Crystal record: W8Cr (I4/mmm)

The starting structure is a calculated one from the Alexandria database (agm005548637).

r2SCAN: meta-GGA DFT (our DFT code), gave the structure
HSE06: hybrid DFT (our DFT code), at the r2SCAN geometry
PBEsol: plane-wave DFT (our DFT code), relaxed for itself
PET-OMat-S: machine-learned potential, relaxed for itself

Computing times, on virtual CPUs of a shared AMD EPYC server
Method | k-points | One run
r2SCAN (our DFT code) | 10×10×10 | 1.7 min on 1 CPU
r2SCAN (VASP) | 10×10×10 | not given
PBEsol (our DFT code) | 10×10×10 | 66 s on 1 CPU
r2SCAN+rVV10 (our DFT code) | 10×10×10 | 66 s on 1 CPU
TASK (VASP) | 10×10×10 | not given
HISS (our DFT code) | 10×10×10 | 87 s on 16 CPUs
HSE06 (our DFT code) | 10×10×10 | 74 s on 16 CPUs
PET-OMat-S | n/a | under 1 s on 1 CPU
One run is the wall time to compute the 9-atom cell from scratch, at fixed geometry with those k-points, plus any analysis of its bands, orbitals and charges, which differs between methods.

The properties listed below are for a state with no moment on Cr. HSE06 tends to make a metal's bands too wide and its moments too large, so a GGA is often nearer to measurement. The density of states is a broadened average over interpolated bands, and can be 20% or more from the value at the Fermi level itself.

Property | r2SCAN | HSE06 | PBEsol | PET-OMat-S
Formation energy (eV/atom) | 0.063 | n/a | 0.035 | 0.038
Volume per atom (Å³) | 15.47 | n/a | 15.25 | 15.72
Bulk modulus (GPa) | n/a | n/a | 316 | 285
Density of states at E_F (states/eV per atom) | 0.43 | 0.31 | 0.50 | n/a
Shear modulus (GPa) | n/a | n/a | 150 | 134
Debye temperature from elasticity (K) | n/a | n/a | 383 | 364
Highest phonon at Γ (cm⁻¹) | n/a | n/a | 261 | 253

It has no band gap in r2SCAN, and the states at the Fermi level are mainly W d. It has none in HISS or HSE06 either.

At 0 K, PBEsol finds no imaginary vibration at the zone centre. In r2SCAN it is unstable against its elements.

data_W8Cr
_symmetry_space_group_name_H-M 'I4/mmm'
_symmetry_Int_Tables_number 139
_cell_length_a 9.409
_cell_length_b 9.409
_cell_length_c 3.145
_cell_angle_alpha 90
_cell_angle_beta 90
_cell_angle_gamma 90
loop_
_atom_site_label
_atom_site_fract_x
_atom_site_fract_y
_atom_site_fract_z
Cr1 0 0 0
W1 0.3363 0.3363 0
W2 0 0.3315 0